Ba4RuAu (C2/m)

Ba4RuAu was modelled from Ba4PtPd (C2/m) by replacing Pd by Au, then replacing Pt by Ru.

The geometry is from r2SCAN (our DFT code, 500 eV cutoff) under symmetry constraints. Values from the hybrid HSE06 (our DFT code) and PBEsol (our DFT code) follow a separate relaxation.

Computing times, on virtual CPUs of a shared AMD EPYC server
Method | k-points | One run
r2SCAN (our DFT code) | 8×5×8 | 1.9 min on 1 CPU
PBEsol (our DFT code) | 8×5×8 | 76 s on 1 CPU
r2SCAN (our DFT code, second run) | 8×5×8 | 94 s on 1 CPU
HSE06 (our DFT code) | 7×4×7 | 69 s on 6 CPUs
One run is the wall time to compute the 6-atom cell from scratch, at fixed geometry with those k-points, plus any analysis of its bands, orbitals and charges, which differs between methods.

The cell's proportions changed by 42% as it relaxed. HSE06 tends to make a metal's bands too wide and its moments too large, so a GGA is often nearer to measurement. The density of states is a broadened average over interpolated bands, and can be 20% or more from the value at the Fermi level itself.

The crystal is monoclinic (C2/m). Its primitive cell in POSCAR format:
Ba4RuAu
1.0
0 4.692 0
-4.8562 0 6.3489
9.5004 -2.346 -0.6998
Au Ba Ru
1 4 1
Direct
0 0 0
0.1149 0.8294 0.2298
0.8851 0.1706 0.7702
0.3849 0.621 0.7699
0.6151 0.379 0.2301
0.5 0.5 0

Property | Method and value
Formation energy (eV/atom) | r2SCAN gives −0.101, HSE06 gives −0.070, PBEsol gives −0.048
Volume per atom (Å³) | r2SCAN gives 44.51, HSE06 gives 45.48, PBEsol gives 40.99
Bulk modulus (GPa) | r2SCAN gives 11, PBEsol gives 13
Density of states at E_F (states/eV per atom) | r2SCAN gives 0.72, HSE06 gives 0.61, PBEsol gives 0.75
Shear modulus (GPa) | r2SCAN gives 5, PBEsol gives 6
Debye temperature from elasticity (K) | r2SCAN gives 96, PBEsol gives 101

It has no band gap in r2SCAN, and the states at the Fermi level are mainly Ba s and Ba d. It has none in HSE06 either. Local-orbital LDA in the program SIESTA has no result, as its relaxation didn't settle in 14 steps.

At 0 K, PBEsol finds it unstable, with imaginary vibration at the zone centre (down to 57i cm⁻¹).